Crystal record: AlSnSe3 (P-31m)

This crystal was modelled from InSnSe3 (P-31m) by replacing In by Al.

Method
r2SCAN+D3(BJ): meta-GGA DFT (our DFT code), gave the structure
HSE06+D3(BJ): hybrid DFT (VASP), at the r2SCAN+D3(BJ) geometry
rVV10: plane-wave DFT (our DFT code), relaxed for itself
HSE12s: hybrid DFT (VASP), at the r2SCAN+D3(BJ) geometry

Computing times, on virtual CPUs of a shared AMD EPYC server
Method | k-points | One run
r2SCAN+D3(BJ) (our DFT code) | 5×5×5 | 61 s on 1 CPU
rVV10 (our DFT code) | 5×5×5 | 38 s on 1 CPU
rMS-RPBEl (VASP) | 5×5×5 | not given
r2SCAN+rVV10 (VASP) | 5×5×5 | not given
HSE06+D3(BJ) (VASP) | 6×6×6 | not given
HSE12s (VASP) | 3×3×3 | not given
One run is the wall time to compute the 10-atom cell from scratch, at fixed geometry with those k-points, plus any analysis of its bands, orbitals and charges, which differs between methods. HSE06+D3(BJ) (VASP) takes its exact exchange from every second k-point along each axis.

HSE12s is a refit of the screened hybrid HSE06, with more exact exchange of half the range.

Properties
Property | Method and value
Band gap (eV) | r2SCAN+D3(BJ) gives 0.67, HSE06+D3(BJ) gives 0.99, rVV10 gives 0.06, HSE12s gives 0.96
Formation energy (eV/atom) | r2SCAN+D3(BJ) gives −0.572, rVV10 gives −0.450
Volume per atom (Å³) | r2SCAN+D3(BJ) gives 25.43, rVV10 gives 26.41
Harmonic-mean electron mass (m_e) | r2SCAN+D3(BJ) gives 0.147
Highest TO phonon at Γ (cm⁻¹) | r2SCAN+D3(BJ) gives 317, rVV10 gives 284

In r2SCAN+D3(BJ) the gap is indirect; the valence edge is mainly Se p; the conduction edge is mainly Se p and Sn s.

Stability
At 0 K, r2SCAN+D3(BJ) finds no imaginary vibration at the zone centre, though rVV10 finds almost no stiffness against one strain.

Structure
Trigonal, P-31m (No. 162), with a = 6.568 Å, c = 6.808 Å
Se 6k (0, 0.3868, 0.240)
Al 2c (1/3, 2/3, 0)
Sn 2e (0, 0, 0.196)

Al has 6 Se at 2.61 Å.